Relaxed structures: TiCoAl4

One point defect at a time was put into TiCoAl4: Ti vacancy; Co vacancy; C interstitial. The perfect cell has 36 atoms. Its lattice was held, and the atoms relaxed.

TiCoAl4 (Amm2), relaxed in PBEsol:
{"group": "Amm2", "cell": {"a": 3.811, "b": 3.923, "c": 11.392}, "sites": [["Al", "2a", 0, 0, 0.4889], ["Al", "2b", 0.5, 0, 0.3275], ["Al", "2b", 0.5, 0, 0.6789], ["Al", "2b", 0.5, 0, 0.9895], ["Co", "2a", 0, 0, 0.8567], ["Ti", "2a", 0, 0, 0.1584]]}

TiCoAl4 (Amm2), relaxed in r2SCAN+rVV10:
{"group": "Amm2", "cell": {"a": 3.818, "b": 3.919, "c": 11.38}, "sites": [["Al", "2a", 0, 0, 0.4886], ["Al", "2b", 0.5, 0, 0.328], ["Al", "2b", 0.5, 0, 0.6786], ["Al", "2b", 0.5, 0, 0.9895], ["Co", "2a", 0, 0, 0.8563], ["Ti", "2a", 0, 0, 0.1592]]}

A neutral Ti vacancy in TiCoAl4 (Amm2), 36-atom cell, relaxed in r2SCAN:
{"group": "Imm2", "cell": {"a": 7.647, "b": 11.776, "c": 11.403}, "sites": [["Al", "2a", 0, 0, 0.4933], ["Al", "2b", 0, 0.5, 0.9694], ["Al", "4c", 0.2157, 0, 0.3193], ["Al", "4c", 0.2458, 0, 0.9986], ["Al", "4c", 0.2489, 0, 0.6751], ["Al", "4d", 0, 0.1665, 0.9907], ["Al", "4d", 0, 0.3367, 0.4953], ["Al", "8e", 0.2408, 0.1694, 0.1791], ["Al", "8e", 0.2476, 0.3376, 0.3297], ["Al", "8e", 0.2485, 0.3341, 0.9867], ["Co", "2a", 0, 0, 0.8591], ["Co", "2b", 0, 0.5, 0.3575], ["Co", "4d", 0, 0.1744, 0.3597], ["Co", "4d", 0, 0.3255, 0.8502], ["Ti", "2b", 0, 0.5, 0.6689], ["Ti", "4d", 0, 0.1664, 0.6616], ["Ti", "4d", 0, 0.3392, 0.1551]]}

A neutral Ti vacancy in TiCoAl4 (Amm2), 36-atom cell, relaxed in PBEsol:
{"group": "Imm2", "cell": {"a": 7.622, "b": 11.769, "c": 11.392}, "sites": [["Al", "2a", 0, 0, 0.0353], ["Al", "2b", 0, 0.5, 0.5057], ["Al", "4c", 0.208, 0.5, 0.6835], ["Al", "4c", 0.2458, 0.5, 0.999], ["Al", "4c", 0.2493, 0.5, 0.3259], ["Al", "4d", 0, 0.1632, 0.5035], ["Al", "4d", 0, 0.3339, 0.0071], ["Al", "8e", 0.2416, 0.3291, 0.8198], ["Al", "8e", 0.2479, 0.1609, 0.6702], ["Al", "8e", 0.2483, 0.1657, 0.0142], ["Co", "2a", 0, 0, 0.6414], ["Co", "2b", 0, 0.5, 0.1393], ["Co", "4d", 0, 0.1777, 0.1506], ["Co", "4d", 0, 0.3251, 0.6407], ["Ti", "2a", 0, 0, 0.3291], ["Ti", "4d", 0, 0.1599, 0.846], ["Ti", "4d", 0, 0.3342, 0.3391]]}

A neutral Ti vacancy in TiCoAl4 (Amm2), 36-atom cell, relaxed in r2SCAN+rVV10:
{"group": "Imm2", "cell": {"a": 7.636, "b": 11.757, "c": 11.38}, "sites": [["Al", "2a", 0, 0, 0.5063], ["Al", "2b", 0, 0.5, 0.0313], ["Al", "4c", 0.2144, 0, 0.681], ["Al", "4c", 0.2457, 0, 0.001], ["Al", "4c", 0.2489, 0, 0.3251], ["Al", "4d", 0, 0.1665, 0.0092], ["Al", "4d", 0, 0.3368, 0.5044], ["Al", "8e", 0.2405, 0.1696, 0.8208], ["Al", "8e", 0.2474, 0.3378, 0.6701], ["Al", "8e", 0.2486, 0.3341, 0.0134], ["Co", "2a", 0, 0, 0.1412], ["Co", "2b", 0, 0.5, 0.6428], ["Co", "4d", 0, 0.1745, 0.6406], ["Co", "4d", 0, 0.3252, 0.1503], ["Ti", "2b", 0, 0.5, 0.3305], ["Ti", "4d", 0, 0.1664, 0.3381], ["Ti", "4d", 0, 0.3394, 0.8449]]}

A neutral Co vacancy in TiCoAl4 (Amm2), 36-atom cell, relaxed in r2SCAN:
{"group": "Imm2", "cell": {"a": 7.647, "b": 11.776, "c": 11.403}, "sites": [["Al", "2a", 0, 0, 0.9806], ["Al", "2b", 0, 0.5, 0.4926], ["Al", "4c", 0.2406, 0.5, 0.3281], ["Al", "4c", 0.2453, 0, 0.1768], ["Al", "4c", 0.2485, 0.5, 0.99], ["Al", "4d", 0, 0.1647, 0.4936], ["Al", "4d", 0, 0.3375, 0.9855], ["Al", "8e", 0.2373, 0.1695, 0.3283], ["Al", "8e", 0.2464, 0.334, 0.178], ["Al", "8e", 0.2491, 0.1666, 0.9893], ["Co", "2a", 0, 0, 0.3581], ["Co", "4d", 0, 0.1742, 0.854], ["Co", "4d", 0, 0.3307, 0.3599], ["Ti", "2a", 0, 0, 0.6656], ["Ti", "2b", 0, 0.5, 0.1563], ["Ti", "4d", 0, 0.1668, 0.155], ["Ti", "4d", 0, 0.3318, 0.661]]}

A neutral Co vacancy in TiCoAl4 (Amm2), 36-atom cell, relaxed in PBEsol:
{"group": "Imm2", "cell": {"a": 7.622, "b": 11.769, "c": 11.392}, "sites": [["Al", "2a", 0, 0, 0.0188], ["Al", "2b", 0, 0.5, 0.5068], ["Al", "4c", 0.2403, 0.5, 0.6724], ["Al", "4c", 0.2459, 0, 0.8221], ["Al", "4c", 0.2474, 0.5, 0.0108], ["Al", "4d", 0, 0.1646, 0.5062], ["Al", "4d", 0, 0.3374, 0.0141], ["Al", "8e", 0.2379, 0.1698, 0.6721], ["Al", "8e", 0.2464, 0.3341, 0.8218], ["Al", "8e", 0.2489, 0.1664, 0.0104], ["Co", "2a", 0, 0, 0.6418], ["Co", "4d", 0, 0.1742, 0.1459], ["Co", "4d", 0, 0.3307, 0.6399], ["Ti", "2a", 0, 0, 0.3353], ["Ti", "2b", 0, 0.5, 0.8442], ["Ti", "4d", 0, 0.1666, 0.845], ["Ti", "4d", 0, 0.3313, 0.3398]]}

A neutral Co vacancy in TiCoAl4 (Amm2), 36-atom cell, relaxed in r2SCAN+rVV10:
{"group": "Imm2", "cell": {"a": 7.636, "b": 11.757, "c": 11.38}, "sites": [["Al", "2a", 0, 0, 0.0191], ["Al", "2b", 0, 0.5, 0.5073], ["Al", "4c", 0.2407, 0.5, 0.6718], ["Al", "4c", 0.2454, 0, 0.8231], ["Al", "4c", 0.2484, 0.5, 0.0101], ["Al", "4d", 0, 0.1647, 0.5064], ["Al", "4d", 0, 0.3376, 0.0147], ["Al", "8e", 0.2374, 0.1695, 0.6717], ["Al", "8e", 0.2464, 0.334, 0.822], ["Al", "8e", 0.2491, 0.1666, 0.0106], ["Co", "2a", 0, 0, 0.6423], ["Co", "4d", 0, 0.174, 0.1463], ["Co", "4d", 0, 0.3308, 0.6404], ["Ti", "2a", 0, 0, 0.3344], ["Ti", "2b", 0, 0.5, 0.8435], ["Ti", "4d", 0, 0.1669, 0.8449], ["Ti", "4d", 0, 0.3318, 0.3388]]}

A neutral C interstitial in TiCoAl4 (Amm2), 36-atom cell, relaxed in r2SCAN:
{"group": "Imm2", "cell": {"a": 7.647, "b": 11.776, "c": 11.403}, "sites": [["Al", "2a", 0, 0, 0.504], ["Al", "2b", 0, 0.5, 0.0076], ["Al", "4c", 0.2282, 0, 0.3319], ["Al", "4c", 0.2455, 0, 0.6892], ["Al", "4c", 0.2496, 0.5, 0.4863], ["Al", "4d", 0, 0.1678, 0.9897], ["Al", "4d", 0, 0.3326, 0.4898], ["Al", "8e", 0.2448, 0.1659, 0.1759], ["Al", "8e", 0.2471, 0.1662, 0.498], ["Al", "8e", 0.2494, 0.3274, 0.3322], ["C", "2b", 0, 0.5, 0.8328], ["Co", "2a", 0, 0, 0.8596], ["Co", "2b", 0, 0.5, 0.3543], ["Co", "4d", 0, 0.1633, 0.3607], ["Co", "4d", 0, 0.3375, 0.8638], ["Ti", "2a", 0, 0, 0.1547], ["Ti", "2b", 0, 0.5, 0.6625], ["Ti", "4d", 0, 0.1707, 0.6677], ["Ti", "4d", 0, 0.333, 0.1655]]}

A neutral C interstitial in TiCoAl4 (Amm2), 36-atom cell, relaxed in PBEsol:
{"group": "Imm2", "cell": {"a": 7.622, "b": 11.769, "c": 11.392}, "sites": [["Al", "2a", 0, 0, 0.4952], ["Al", "2b", 0, 0.5, 0.9917], ["Al", "4c", 0.227, 0, 0.6686], ["Al", "4c", 0.2453, 0, 0.3104], ["Al", "4c", 0.2489, 0.5, 0.5133], ["Al", "4d", 0, 0.168, 0.0098], ["Al", "4d", 0, 0.3329, 0.5099], ["Al", "8e", 0.245, 0.1658, 0.8234], ["Al", "8e", 0.2476, 0.1662, 0.5021], ["Al", "8e", 0.2498, 0.3275, 0.6682], ["C", "2b", 0, 0.5, 0.1668], ["Co", "2a", 0, 0, 0.1398], ["Co", "2b", 0, 0.5, 0.647], ["Co", "4d", 0, 0.1633, 0.6389], ["Co", "4d", 0, 0.3373, 0.1377], ["Ti", "2a", 0, 0, 0.8458], ["Ti", "2b", 0, 0.5, 0.3374], ["Ti", "4d", 0, 0.1707, 0.333], ["Ti", "4d", 0, 0.3328, 0.8346]]}

A neutral C interstitial in TiCoAl4 (Amm2), 36-atom cell, relaxed in r2SCAN+rVV10:
{"group": "Imm2", "cell": {"a": 7.636, "b": 11.757, "c": 11.38}, "sites": [["Al", "2a", 0, 0, 0.4959], ["Al", "2b", 0, 0.5, 0.9922], ["Al", "4c", 0.2281, 0, 0.668], ["Al", "4c", 0.2455, 0, 0.3108], ["Al", "4c", 0.2496, 0.5, 0.5136], ["Al", "4d", 0, 0.1679, 0.0102], ["Al", "4d", 0, 0.3326, 0.5102], ["Al", "8e", 0.2449, 0.1658, 0.8241], ["Al", "8e", 0.2471, 0.1662, 0.5019], ["Al", "8e", 0.2496, 0.3274, 0.6678], ["C", "2b", 0, 0.5, 0.1672], ["Co", "2a", 0, 0, 0.1407], ["Co", "2b", 0, 0.5, 0.6461], ["Co", "4d", 0, 0.1633, 0.6397], ["Co", "4d", 0, 0.3373, 0.1366], ["Ti", "2a", 0, 0, 0.8452], ["Ti", "2b", 0, 0.5, 0.3377], ["Ti", "4d", 0, 0.1707, 0.3322], ["Ti", "4d", 0, 0.3329, 0.8342]]}
